Relaxed structures: Cd6HgS5Se2

One point defect at a time was put into Cd6HgS5Se2: S vacancy (site 3 of 5); S vacancy (site 4 of 5); Cd vacancy (site 6 of 6). The perfect cell has 42 atoms. Its lattice was held, and the atoms relaxed.

Cd6HgS5Se2 (R3m), relaxed in r2SCAN:
{"group": "R3m", "cell": {"a": 4.211, "c": 72.275}, "sites": [["Cd", "3a", 0, 0, 0.0031], ["Cd", "3a", 0, 0, 0.1423], ["Cd", "3a", 0, 0, 0.4292], ["Cd", "3a", 0, 0, 0.5684], ["Cd", "3a", 0, 0, 0.7162], ["Cd", "3a", 0, 0, 0.8554], ["Hg", "3a", 0, 0, 0.2853], ["S", "3a", 0, 0, 0.107], ["S", "3a", 0, 0, 0.394], ["S", "3a", 0, 0, 0.5332], ["S", "3a", 0, 0, 0.6809], ["S", "3a", 0, 0, 0.8201], ["Se", "3a", 0, 0, 0.2486], ["Se", "3a", 0, 0, 0.9663]]}

Cd6HgS5Se2 (R3m), relaxed in PBEsol:
{"group": "R3m", "cell": {"a": 4.174, "c": 71.627}, "sites": [["Cd", "3a", 0, 0, 0.1447], ["Cd", "3a", 0, 0, 0.2838], ["Cd", "3a", 0, 0, 0.4317], ["Cd", "3a", 0, 0, 0.5708], ["Cd", "3a", 0, 0, 0.8577], ["Cd", "3a", 0, 0, 0.9969], ["Hg", "3a", 0, 0, 0.7146], ["S", "3a", 0, 0, 0.1799], ["S", "3a", 0, 0, 0.3191], ["S", "3a", 0, 0, 0.4669], ["S", "3a", 0, 0, 0.606], ["S", "3a", 0, 0, 0.893], ["Se", "3a", 0, 0, 0.0336], ["Se", "3a", 0, 0, 0.7513]]}

A neutral S vacancy (site 3 of 5) in Cd6HgS5Se2 (R3m), 42-atom cell, relaxed in r2SCAN:
41
Lattice="-6.3172 -3.6472 0 -6.3172 3.6472 0 2.1057 -1.2157 -24.0915" pbc="T T T"
Cd -2.063 -1.253 -23.828
Cd -6.264 -1.234 -23.828
Cd -4.12 2.379 -23.799
S 0.069 -0.04 -23.026
S -4.159 -0.052 -22.932
S -8.352 -0.019 -22.932
Cd 0.146 -0.084 -20.494
Cd -4.155 -0.123 -20.355
Cd -8.288 0.013 -20.355
S -2.005 1.158 -19.693
S -4.128 -2.553 -19.48
S -6.17 1.204 -19.48
Cd -1.617 0.933 -17.243
Cd -4.246 -2.892 -16.878
Cd -5.935 1.476 -16.878
S -2.082 -1.358 -16.353
S -6.182 -1.166 -16.353
Cd -4.425 2.555 -14.402
Cd -6.463 -1.135 -13.802
Cd -2.248 -1.13 -13.802
S -8.664 0.023 -13.164
S -4.352 0.197 -13.164
S -0.096 0.056 -13.088
Cd -8.58 0.036 -10.596
Cd -4.321 0.118 -10.596
Cd -0.078 0.045 -10.537
S -4.313 -2.329 -9.726
S -6.457 1.253 -9.726
S -2.198 1.269 -9.712
Cd -4.268 -2.372 -7.168
Cd -6.397 1.235 -7.168
Cd -2.159 1.246 -7.156
Se -4.279 2.47 -6.18
Se -6.376 -1.186 -6.125
Se -2.161 -1.18 -6.125
Hg -6.32 -1.219 -3.452
Hg -2.104 -1.211 -3.452
Hg -4.223 2.438 -3.528
Se -8.439 -0.006 -2.405
Se -4.214 0.017 -2.405
Se 0.016 -0.009 -2.384

A neutral S vacancy (site 3 of 5) in Cd6HgS5Se2 (R3m), 42-atom cell, relaxed in PBEsol:
41
Lattice="-6.2613 -3.615 0 -6.2613 3.615 0 2.0871 -1.205 -23.8758" pbc="T T T"
Cd -6.212 -1.221 -23.608
Cd -2.048 -1.24 -23.608
Cd -4.088 2.36 -23.579
S 0.065 -0.037 -22.816
S -8.281 -0.017 -22.723
S -4.125 -0.05 -22.723
Cd 0.144 -0.083 -20.304
Cd -4.12 -0.122 -20.167
Cd -8.215 0.014 -20.167
S -1.988 1.148 -19.521
S -4.091 -2.531 -19.299
S -6.115 1.193 -19.299
Cd -1.593 0.92 -17.091
Cd -4.215 -2.872 -16.721
Cd -5.882 1.471 -16.721
S -2.064 -1.355 -16.21
S -6.12 -1.15 -16.21
Cd -4.389 2.534 -14.272
Cd -6.408 -1.125 -13.685
Cd -2.23 -1.118 -13.685
S -8.591 0.023 -13.054
S -4.315 0.198 -13.054
S -0.097 0.056 -12.975
Cd -8.5 0.034 -10.507
Cd -4.279 0.114 -10.507
Cd -0.074 0.043 -10.446
S -4.272 -2.31 -9.645
S -6.397 1.24 -9.645
S -2.176 1.256 -9.631
Cd -4.226 -2.354 -7.111
Cd -6.336 1.222 -7.111
Cd -2.137 1.234 -7.099
Se -6.316 -1.178 -6.069
Se -2.138 -1.172 -6.069
Se -4.237 2.446 -6.12
Hg -4.189 2.418 -3.49
Hg -6.268 -1.207 -3.42
Hg -2.089 -1.198 -3.42
Se -8.366 -0.004 -2.381
Se -4.18 0.017 -2.381
Se 0.011 -0.007 -2.36

A neutral S vacancy (site 4 of 5) in Cd6HgS5Se2 (R3m), 42-atom cell, relaxed in r2SCAN:
41
Lattice="-6.3172 -3.6472 0 -6.3172 3.6472 0 2.1057 -1.2157 -24.0915" pbc="T T T"
Cd -1.955 -1.303 -23.872
Cd -6.256 -1.346 -23.699
Cd -10.385 -1.204 -23.699
S -4.105 -0.062 -23.053
S 0.085 -0.131 -22.835
S -8.267 -0.008 -22.835
Cd -3.716 -0.286 -20.602
Cd -0.033 -0.466 -20.232
Cd -8.036 0.262 -20.232
S -4.185 -2.576 -19.711
S -8.284 -2.382 -19.711
Cd -6.528 1.337 -17.754
Cd -4.352 -2.347 -17.16
Cd -2.249 1.295 -17.16
S -6.455 -1.021 -16.52
S -4.449 2.454 -16.52
S -2.201 -1.161 -16.443
Cd -6.424 -1.101 -13.952
Cd -4.364 2.466 -13.952
Cd -2.181 -1.172 -13.892
S -6.416 -3.548 -13.082
S -8.558 0.036 -13.082
S -4.303 0.053 -13.069
Cd -6.371 -3.601 -10.519
Cd -8.49 0.024 -10.519
Cd -4.272 0.035 -10.51
S -4.264 -2.396 -9.654
S -2.163 1.243 -9.654
S -6.382 1.253 -9.676
Cd -4.205 -2.415 -7.096
Cd -6.344 1.231 -7.119
Cd -2.117 1.202 -7.096
Se -6.327 -1.207 -6.102
Se -4.224 2.436 -6.102
Se -2.105 -1.216 -6.044
Hg -6.298 -1.26 -3.448
Hg -2.019 -1.266 -3.353
Hg -10.481 -1.21 -3.448
Se -4.168 -0.025 -2.415
Se -6.244 -3.658 -2.3
Se -8.377 -0.059 -2.3

A neutral S vacancy (site 4 of 5) in Cd6HgS5Se2 (R3m), 42-atom cell, relaxed in PBEsol:
41
Lattice="-6.2613 -3.615 0 -6.2613 3.615 0 2.0871 -1.205 -23.8758" pbc="T T T"
Cd -1.936 -1.292 -23.648
Cd -6.2 -1.336 -23.481
Cd -10.292 -1.193 -23.481
S -4.067 -0.062 -22.851
S 0.086 -0.13 -22.623
S -8.192 -0.01 -22.623
Cd -3.674 -0.289 -20.419
Cd -0.041 -0.467 -20.043
Cd -7.965 0.269 -20.043
S -4.149 -2.562 -19.535
S -8.204 -2.355 -19.535
Cd -6.475 1.329 -17.591
Cd -4.317 -2.323 -17.011
Cd -2.234 1.285 -17.011
S -6.402 -1.008 -16.377
S -4.415 2.433 -16.377
S -2.184 -1.149 -16.299
Cd -2.16 -1.163 -13.77
Cd -6.365 -1.092 -13.831
Cd -4.324 2.444 -13.831
S -6.358 -3.517 -12.969
S -8.481 0.035 -12.969
S -4.263 0.051 -12.957
Cd -6.312 -3.571 -10.428
Cd -8.412 0.022 -10.428
Cd -4.231 0.033 -10.419
S -4.224 -2.376 -9.571
S -6.322 1.24 -9.595
S -2.141 1.231 -9.571
Cd -6.285 1.219 -7.062
Cd -4.168 -2.396 -7.037
Cd -2.097 1.193 -7.037
Se -6.27 -1.197 -6.042
Se -2.085 -1.206 -5.989
Se -4.186 2.414 -6.042
Hg -10.395 -1.2 -3.41
Hg -6.245 -1.243 -3.41
Hg -2.005 -1.253 -3.326
Se -4.132 -0.024 -2.388
Se -6.193 -3.622 -2.276
Se -8.308 -0.056 -2.276

A neutral Cd vacancy (site 6 of 6) in Cd6HgS5Se2 (R3m), 42-atom cell, relaxed in r2SCAN:
41
Lattice="-6.3172 -3.6472 0 -6.3172 3.6472 0 2.1057 -1.2157 -24.0915" pbc="T T T"
Cd -6.266 -1.185 -23.719
Cd -2.159 -1.185 -23.719
Cd -4.213 2.372 -23.719
S -8.424 0 -23.069
S -0.001 0.001 -23.069
S -4.213 0.001 -22.959
Cd -8.424 0 -20.453
Cd -0.001 0.001 -20.453
S -4.212 -2.417 -19.791
S -6.306 1.209 -19.791
S -2.119 1.209 -19.791
Cd -4.211 -2.421 -17.286
Cd -6.307 1.21 -17.286
Cd -2.115 1.21 -17.286
S -10.528 -1.213 -16.403
S -6.319 -1.218 -16.403
S -2.102 -1.218 -16.403
Cd -6.317 -1.216 -13.874
Cd -2.105 -1.216 -13.874
Cd -4.211 2.432 -13.874
S -8.422 0 -13.018
S -4.211 0 -13.02
S 0.001 0 -13.018
Cd -8.422 0 -10.484
Cd -4.211 0 -10.485
Cd 0 -0.001 -10.484
S -4.211 -2.432 -9.634
S -6.317 1.215 -9.633
S -2.105 1.215 -9.634
Cd -4.212 -2.431 -7.1
Cd -6.317 1.216 -7.099
Cd -2.106 1.216 -7.1
Se -6.317 -1.216 -6.086
Se -2.106 -1.215 -6.086
Se -4.211 2.432 -6.086
Hg -6.317 -1.208 -3.424
Hg -2.099 -1.219 -3.424
Hg -4.218 2.428 -3.424
Se -6.317 -3.645 -2.384
Se -8.425 -0.001 -2.384
Se -4.209 -0.001 -2.383

A neutral Cd vacancy (site 6 of 6) in Cd6HgS5Se2 (R3m), 42-atom cell, relaxed in PBEsol:
41
Lattice="-6.2613 -3.615 0 -6.2613 3.615 0 2.0871 -1.205 -23.8758" pbc="T T T"
Cd -6.202 -1.169 -23.498
Cd -2.149 -1.169 -23.498
Cd -4.176 2.341 -23.498
S -8.35 0.001 -22.856
S -0.001 0.001 -22.856
S -4.176 0.001 -22.695
Cd -8.35 0.001 -20.261
Cd -0.001 0.001 -20.261
S -4.175 -2.376 -19.627
S -6.234 1.189 -19.627
S -2.117 1.189 -19.627
Cd -4.174 -2.403 -17.142
Cd -6.255 1.201 -17.142
Cd -2.093 1.202 -17.142
S -10.435 -1.204 -16.267
S -6.262 -1.206 -16.267
S -2.085 -1.206 -16.267
Cd -6.261 -1.206 -13.758
Cd -2.086 -1.206 -13.758
Cd -4.173 2.41 -13.758
S -8.348 0 -12.91
S -4.173 0 -12.911
S 0.001 -0.001 -12.91
Cd -8.347 0 -10.395
Cd -4.174 0 -10.397
Cd 0.001 -0.001 -10.395
S -4.173 -2.41 -9.554
S -6.26 1.204 -9.552
S -2.086 1.204 -9.554
Cd -4.174 -2.41 -7.042
Cd -6.261 1.205 -7.038
Cd -2.087 1.205 -7.042
Se -10.434 -1.205 -6.026
Se -6.261 -1.206 -6.026
Se -2.088 -1.205 -6.026
Hg -6.261 -1.202 -3.385
Hg -2.084 -1.207 -3.385
Hg -4.177 2.408 -3.385
Se -8.348 0 -2.349
Se -4.174 0 -2.348
Se 0 -0.001 -2.349
